Relaxed structures: Ru5Rh

The outermost plane of Ru on both faces of a (100) film of Ru5Rh was replaced by Co, Ni or Ag. The film has 24 atoms in its cell. They relaxed, at the in-plane lattice that an earlier step gave it.

A (100) film of Ru5Rh, about 12 Å thick ({10-11} on the underlying hexagonal axes), relaxed in PBEsol:
24
Lattice="9.7078 0 0 0 2.689 0 0 0 23.5921" pbc="T T F"
Ru 0.915 0 6.607
Ru 5.755 1.344 6.609
Ru 3.573 0 6.869
Ru 8.41 1.344 6.874
Ru 6.91 0 8.516
Rh 2.018 1.344 8.563
Ru 9.479 0 8.873
Rh 4.652 1.344 8.884
Ru 3.157 0 10.649
Ru 8.021 1.344 10.606
Ru 5.785 0 10.955
Ru 0.911 1.344 10.96
Ru 9.151 0 12.632
Ru 4.277 1.344 12.637
Ru 6.906 1.344 12.943
Ru 2.041 0 12.987
Rh 5.41 0 14.708
Ru 0.583 1.344 14.719
Rh 8.044 0 15.029
Ru 3.152 1.344 15.076
Ru 1.652 0 16.718
Ru 6.489 1.344 16.723
Ru 4.307 0 16.983
Ru 9.147 1.344 16.985

A (100) film of Ru5Rh, about 12 Å thick ({10-11} on the underlying hexagonal axes), with Co for the outermost Ru, spin-polarized, relaxed in PBEsol:
24
Lattice="9.7078 0 0 0 2.689 0 0 0 23.3782" pbc="T T F"
Co 0.919 0 6.605
Co 5.772 1.344 6.595
Ru 3.624 0 6.797
Ru 8.435 1.344 6.804
Ru 6.918 0 8.403
Rh 2.038 1.344 8.433
Ru 9.473 0 8.785
Rh 4.66 1.344 8.795
Ru 3.145 0 10.538
Ru 8.022 1.344 10.484
Ru 5.793 0 10.853
Ru 0.918 1.344 10.851
Ru 9.144 0 12.527
Ru 4.269 1.344 12.525
Ru 6.917 1.344 12.84
Ru 2.04 0 12.894
Rh 5.402 0 14.584
Ru 0.589 1.344 14.594
Rh 8.024 0 14.945
Ru 3.144 1.344 14.975
Ru 1.627 0 16.574
Ru 6.438 1.344 16.581
Co 4.29 0 16.784
Co 9.143 1.344 16.773

A (100) film of Ru5Rh, about 12 Å thick ({10-11} on the underlying hexagonal axes), with Ni for the outermost Ru, relaxed in PBEsol:
24
Lattice="9.7078 0 0 0 2.689 0 0 0 23.3782" pbc="T T F"
Ni 0.916 0 6.589
Ni 5.783 1.344 6.574
Ru 3.603 0 6.814
Ru 8.425 1.344 6.815
Ru 6.922 0 8.416
Rh 2.042 1.344 8.449
Ru 9.473 0 8.791
Rh 4.663 1.344 8.794
Ru 3.139 0 10.53
Ru 8.021 1.344 10.479
Ru 5.788 0 10.856
Ru 0.921 1.344 10.851
Ru 9.141 0 12.527
Ru 4.274 1.344 12.522
Ru 6.923 1.344 12.848
Ru 2.041 0 12.9
Rh 5.399 0 14.584
Ru 0.589 1.344 14.587
Rh 8.02 0 14.929
Ru 3.14 1.344 14.963
Ru 1.637 0 16.563
Ru 6.459 1.344 16.564
Ni 4.279 0 16.804
Ni 9.146 1.344 16.789

A (100) film of Ru5Rh, about 12 Å thick ({10-11} on the underlying hexagonal axes), with Ag for the outermost Ru, relaxed in PBEsol:
24
Lattice="9.7078 0 0 0 2.689 0 0 0 23.3782" pbc="T T F"
Ag 1.075 0 6.141
Ag 5.917 1.344 6.128
Ru 3.651 0 6.855
Ru 8.496 1.344 6.884
Ru 6.947 0 8.429
Rh 2.064 1.344 8.438
Ru 9.489 0 8.804
Rh 4.69 1.344 8.775
Ru 3.138 0 10.513
Ru 8.015 1.344 10.468
Ru 0.929 1.344 10.849
Ru 5.803 0 10.867
Ru 9.133 0 12.529
Ru 4.259 1.344 12.512
Ru 2.047 0 12.91
Ru 6.925 1.344 12.865
Rh 5.372 0 14.603
Ru 0.573 1.344 14.574
Rh 7.998 0 14.94
Ru 3.115 1.344 14.949
Ru 1.566 0 16.494
Ru 6.411 1.344 16.523
Ag 8.987 1.344 17.238
Ag 4.145 0 17.25
